Relaxed structures: Sc2Pd2Pb

One point defect at a time was put into Sc2Pd2Pb: Pb vacancy; N interstitial. The perfect cell has 30 atoms. Its lattice was held, and the atoms relaxed.

A neutral Pb vacancy in Sc2Pd2Pb (P4/mbm), 30-atom cell, relaxed in r2SCAN:
{"group": "P4/m", "cell": {"a": 7.657, "c": 9.961}, "sites": [["Pb", "1c", 0.5, 0.5, 0], ["Pb", "2g", 0, 0, 0.3347], ["Pb", "2h", 0.5, 0.5, 0.3343], ["Pd", "4j", 0.1282, 0.6276, 0], ["Pd", "8l", 0.1263, 0.629, 0.3302], ["Sc", "4k", 0.1666, 0.334, 0.5], ["Sc", "8l", 0.167, 0.3321, 0.1655]]}

A neutral Pb vacancy in Sc2Pd2Pb (P4/mbm), 30-atom cell, relaxed in PBEsol:
{"group": "P4/m", "cell": {"a": 7.598, "c": 9.871}, "sites": [["Pb", "1c", 0.5, 0.5, 0], ["Pb", "2g", 0, 0, 0.3333], ["Pb", "2h", 0.5, 0.5, 0.334], ["Pd", "4j", 0.1282, 0.6273, 0], ["Pd", "8l", 0.1264, 0.6286, 0.3306], ["Sc", "4k", 0.1667, 0.3334, 0.5], ["Sc", "8l", 0.1673, 0.332, 0.1655]]}

A neutral N interstitial in Sc2Pd2Pb (P4/mbm), 30-atom cell, relaxed in r2SCAN:
{"group": "Amm2", "cell": {"a": 9.961, "b": 10.828, "c": 10.828}, "sites": [["N", "2b", 0.5, 0, 0.1301], ["Pb", "4d", 0, 0.2489, 0.2561], ["Pb", "8f", 0.332, 0.2461, 0.7601], ["Pd", "2a", 0, 0, 0.1342], ["Pd", "2a", 0, 0, 0.8759], ["Pd", "4c", 0.2855, 0, 0.1328], ["Pd", "4c", 0.3222, 0, 0.8756], ["Pd", "4d", 0, 0.1265, 0.5098], ["Pd", "8f", 0.3427, 0.1281, 0.5061], ["Sc", "2b", 0.5, 0, 0.3207], ["Sc", "2b", 0.5, 0, 0.6787], ["Sc", "4c", 0.1651, 0, 0.3497], ["Sc", "4c", 0.1682, 0, 0.6707], ["Sc", "4e", 0.5, 0.1505, 0.018], ["Sc", "8f", 0.1629, 0.1728, 0.0013]]}

A neutral N interstitial in Sc2Pd2Pb (P4/mbm), 30-atom cell, relaxed in PBEsol:
{"group": "Amm2", "cell": {"a": 9.871, "b": 10.745, "c": 10.745}, "sites": [["N", "2b", 0.5, 0, 0.1288], ["Pb", "4d", 0, 0.2485, 0.2563], ["Pb", "8f", 0.3321, 0.2468, 0.7595], ["Pd", "2a", 0, 0, 0.1346], ["Pd", "2a", 0, 0, 0.8764], ["Pd", "4c", 0.2866, 0, 0.133], ["Pd", "4c", 0.3186, 0, 0.8761], ["Pd", "4d", 0, 0.1263, 0.5098], ["Pd", "8f", 0.344, 0.128, 0.5065], ["Sc", "2b", 0.5, 0, 0.3208], ["Sc", "2b", 0.5, 0, 0.6812], ["Sc", "4c", 0.1656, 0, 0.35], ["Sc", "4c", 0.1681, 0, 0.6704], ["Sc", "4e", 0.5, 0.1505, 0.0146], ["Sc", "8f", 0.163, 0.1737, 0.002]]}
